Cubic Na3YO3 from first principles

This crystal was built from Na3LaO3 (Pm-3m) by replacing La by Y.

Method
VASP relaxed the cell in r2SCAN, with PBE PAW potentials (O, Na_pv, Y_sv), a 520 eV cutoff, Gaussian smearing of 0.02 eV. A copy was also relaxed with the hybrid HSE06 (VASP).

Computing times, on virtual CPUs of a shared Intel Xeon server
Method | k-points | One run
r2SCAN (VASP) | 6×6×6 | not given
rSCAN (GPAW) | 6×6×6 | 2.1 min on 2 CPUs
OFR2 (VASP) | 6×6×6 | not given
HSE06 (VASP) | 4×4×4 | not given
r2SCAN0 (VASP) | 4×4×4 | not given
HSE06+BSE (VASP) | 7×7×7 | not given
One run is the wall time to compute the 7-atom cell from scratch, at fixed geometry with those k-points, plus any analysis of its bands, orbitals and charges, which differs between methods. Semilocal runs correct the energies, forces and stresses of HSE06 (VASP) and r2SCAN0 (VASP) for a coarse k-mesh, and a single run's time leaves them out. The time of a method with +BSE in its name includes its semilocal bands and screening, but not the run whose gap it borrows.

For the thermal conductivity, force constants were fitted to randomly displaced supercells, with k-meshes of their own, for the phonons' Boltzmann equation with three-phonon, four-phonon and isotope scattering. The crystal is perfect, ordered and at its 0 K volume, and conduction and scattering by electrons are left out. With r2SCAN or PBEsol, half of about 90 measured crystals came within a fifth and nine in ten within a factor of 2, not counting the softest and most anharmonic, for which no value is given. Where no program gave Born charges under r2SCAN, PBEsol's were used, which in eleven tests changed a value by up to 4%. A learned potential lacks long-range dipole forces, and is typically 10 to 25% from DFT. The HSE06 k-mesh is coarse, which can put its gap about 0.05 eV off.

Structure
The crystal is cubic (Pm-3m). Its primitive cell in extended XYZ format, in Å:
7
Lattice="4.6417 0 0 0 4.6417 0 0 0 4.6417" pbc="T T T"
O 2.321 0 0
O 0 2.321 0
O 0 0 2.321
Na 0 2.321 2.321
Na 2.321 0 2.321
Na 2.321 2.321 0
Y 0 0 0

Stability
At 0 K, PBEsol in the program VASP finds no imaginary vibration at the zone centre.

Properties
Method | Band gap (eV) | Formation energy (eV/atom) | Volume per atom (Å³) | Mean lattice thermal conductivity at 300 K (W/(m K))
r2SCAN | 2.16 | −2.362 | 14.29 | 13.8
HSE06 | 3.19 | −2.196 | 14.29 | n/a

In r2SCAN the gap is direct; the valence edge is mainly O p; the conduction edge is mainly Na s and O s. The machine-learned potential PET-OMAD-S disagrees on the mean lattice thermal conductivity at 300 K, giving 8.9 W/(m K). r2SCAN0 typically makes a semiconductor's gap 0.7 eV too wide. The hybrid r2SCAN0 in the program VASP disagrees on the band gap, giving 4.11 eV. Excitons were added by the Bethe-Salpeter equation (HSE06+BSE, in VASP), on r2SCAN bands moved rigidly to the gap of HSE06. The equation's k-mesh and limited bands can put its refractive index 5% off, or 10% near the absorption edge. HSE06's gap is often 1 to 3 eV too narrow in a wide-gap crystal, and about 1 eV in a thin film, which puts the excitons too low by as much, and an index up to 15% too high. In HSE06+BSE, the mean refractive index at 589 nm is 2.02.